Monoclinic TlMgAlI2Br4 from first principles

This crystal was derived from TlCdInBr6 (P312) by replacing 33.3% of the Br by I in an ordered pattern, then replacing Cd by Mg, then replacing In by Al.

Our DFT code relaxed the cell in r2SCAN, with our DFT code's soft PAW datasets, plane waves to 500 eV, Gaussian smearing of 0.02 eV. That geometry also served for the hybrid HSE06 (our DFT code).

Computing times, on virtual CPUs of a shared AMD EPYC server
Method | k-points | One run
r2SCAN (our DFT code) | 4×4×3 | 63 s on 1 CPU
MS2 (GPAW) | 4×4×3 | not given
TASK (VASP) | 4×4×3 | not given
HSE06 (our DFT code) | 2×2×2 | 40 s on 1 CPU
DD-r2SCANH (VASP) | 2×2×2 | not given
One run is the wall time to compute the 9-atom cell from scratch, at fixed geometry with those k-points, plus any analysis of its bands, orbitals and charges, which differs between methods. One run of DD-r2SCANH (VASP) leaves out the run for its permittivity.

Spin-orbit coupling is left out of the properties listed below, though the crystal holds I and Tl. The formation energy's elemental references include the Br2 molecule and the I2 molecule.

The crystal is monoclinic (C2). Its primitive cell in JSON:
{"lattice_angstrom": [[7.0417, 0.0, 0.2968], [-3.5208, 5.8679, -0.1484], [0.2958, 0.0, 7.4755]], "species": ["Br", "Br", "Br", "Br", "I", "I", "Mg", "Al", "Tl"], "fractional": [[0.3612, 0.0295, 0.6887], [0.6258, 0.6331, 0.6829], [0.0073, 0.6331, 0.3171], [0.6683, 0.0295, 0.3113], [0.9677, 0.3654, 0.7397], [0.3977, 0.3654, 0.2603], [0.3394, 0.6789, 0.5], [0.6711, 0.3421, 0.5], [0.9616, 0.9231, 0.0]]}

At 0 K, r2SCAN finds no imaginary vibration at the zone centre, though the machine-learned potential PET-OMAD-S+D3(BJ) finds a vibration that is very soft or unstable.

Method | Band gap (eV) | Formation energy (eV/atom) | Volume per atom (Å³)
r2SCAN | 3.50 | −1.309 | 34.26
HSE06 | 3.91 | n/a | n/a

In r2SCAN the gap is nearly direct; the valence edge is mainly I p and Br p; the conduction edge is mainly Al s and Tl p. Local-orbital LDA in the program SIESTA disagrees on the volume per atom, giving 30.59 Å³. The machine-learned potential PET-OMAD-S+D3(BJ) disagrees on the volume per atom, giving 31.05 Å³. TASK in the program GPAW has no result, as it didn't converge within the allowed steps.